Relaxed structures: MgZnO2

The amount of La in MgZnO2 was varied, by putting it in place of one Mg atom (site 2 of 2) in cells of 32 and 16 atoms. In each cell the atoms and the lattice relaxed.

La substituting for Mg (site 2 of 2) in MgZnO2 (P3m1), 12.5% La, relaxed in PBE (Quantum ESPRESSO):
{"group": "P3m1", "cell": {"a": 6.746, "c": 10.517}, "sites": [["La", "1a", 0, 0, 0.732], ["Mg", "1b", "1/3", "2/3", 0.9944], ["Mg", "3d", 0.3385, 0.1692, 0.007], ["Mg", "3d", 0.501, 0.002, 0.7492], ["O", "1a", 0, 0, 0.4581], ["O", "1a", 0, 0, 0.9548], ["O", "1b", "1/3", "2/3", 0.1847], ["O", "1b", "1/3", "2/3", 0.7013], ["O", "3d", 0.0064, 0.5032, 0.441], ["O", "3d", 0.3327, 0.1664, 0.1962], ["O", "3d", 0.371, 0.1855, 0.6852], ["O", "3d", 0.5015, 0.0029, 0.9405], ["Zn", "1a", 0, 0, 0.2549], ["Zn", "1b", "1/3", "2/3", 0.5018], ["Zn", "3d", 0.0058, 0.5029, 0.248], ["Zn", "3d", 0.3464, 0.1732, 0.4864]]}

La substituting for Mg (site 2 of 2) in MgZnO2 (P3m1), 25% La, spin-polarized, relaxed in PBE (Quantum ESPRESSO):
16
Lattice="3.349 0 0 -1.6745 2.9003 0 0 0 21.906" pbc="T T T"
O 1.675 0.967 1.813
Zn 0 0 2.409
O 0 0 4.426
Zn 1.675 0.967 4.996
O 1.675 0.967 7.008
La 0 0 8.354
O 0 0 10.787
Mg 1.675 0.967 11.411
O 1.675 0.967 13.399
Zn 0 0 14.021
O 0 0 16.028
Zn 1.675 0.967 16.618
O 1.675 0.967 18.624
Mg 0 0 19.154
O 0 0 21.147
Mg 1.675 0.967 21.718
